Orthorhombic TiGaS2Br2 from first principles

TiGaS2Br2 was derived from CrGaS2Br2 (Pmm2; itself made from CrSBr by substitution) by replacing Cr by Ti.

We optimised the atoms and lattice with plane-wave rVV10 in our DFT code, keeping the symmetry. We then ran LDA (VASP) on the result.

Computing times, on virtual CPUs of a shared Intel Xeon (Granite Rapids) server
Method | k-points | One run
rVV10 (our DFT code) | 11×8×5 | 96 s on 6 CPUs
LDA (VASP) | 11×8×5 | not given
HSE06 (VASP) | 6×5×3 | not given
One run is the wall time to compute the 6-atom cell from scratch, at fixed geometry with those k-points, plus any analysis of its bands, orbitals and charges, which differs between methods.

The formation energy's elemental references include the Br2 molecule and the S8 molecule. The density of states is a broadened average over interpolated bands, and can be 20% or more from the value at the Fermi level itself. Bulk TiGaS2Br2 was computed with parallel spins. At its relaxed geometry under rVV10, the lower of two antiparallel starts ends within 15 meV per magnetic atom, so the true order is left open. The geometry comes from the rVV10 functional, which tends to make lattice constants too large, by up to about 3%.

The crystal is orthorhombic (Pmm2). Its primitive cell in extended XYZ format, in Å:
6
Lattice="3.6121 0 0 0 4.919 0 0 0 8.0509" pbc="T T T"
S 1.806 2.459 7.394
S 0 0 0.689
Ti 0 2.459 1.065
Ga 1.806 0 6.961
Br 0 0 5.106
Br 1.806 2.459 2.938

Formation energy (eV/atom): rVV10 gives −1.130
Spin moment per atom (μB): rVV10 gives 0.16, LDA gives 0.11
Volume per atom (Å³): rVV10 gives 23.84
Density of states at E_F (states/eV per atom): rVV10 gives 0.48, LDA gives 0.66

It has no band gap in rVV10, and the states at the Fermi level are mainly Ti d.